Relaxed structures: LiZnP

In LiZnP, a fraction x of the P atoms was replaced by N. Every composition used one cell of 12 atoms with 4 of these sites, and the atoms and the lattice relaxed.

LiZnP (F-43m), relaxed in WC (SIESTA):
{"group": "F-43m", "cell": {"a": 5.71}, "sites": [["Li", "4d", 0.25, 0.25, 0.75], ["P", "4a", 0, 0, 0], ["Zn", "4c", 0.25, 0.25, 0.25]]}

Li2Zn2PN (P-4m2), relaxed in PBEsol (VASP):
{"group": "P-4m2", "cell": {"a": 3.71, "c": 5.392}, "sites": [["Li", "2g", 0, 0.5, 0.214], ["N", "1a", 0, 0, 0], ["P", "1c", 0.5, 0.5, 0.5], ["Zn", "2g", 0, 0.5, 0.7674]]}

Li4Zn4PN3 (P-43m), relaxed in LDA (GPAW):
{"group": "P-43m", "cell": {"a": 5.019}, "sites": [["Li", "4e", 0.2373, 0.2373, 0.2373], ["N", "3d", 0, 0, 0.5], ["P", "1b", 0.5, 0.5, 0.5], ["Zn", "4e", 0.2392, 0.2392, 0.7608]]}

Li4Zn4PN3 (P-43m), relaxed in WC (SIESTA):
{"group": "P-43m", "cell": {"a": 5.098}, "sites": [["Li", "4e", 0.2383, 0.2383, 0.2383], ["N", "3d", 0, 0, 0.5], ["P", "1b", 0.5, 0.5, 0.5], ["Zn", "4e", 0.239, 0.239, 0.761]]}
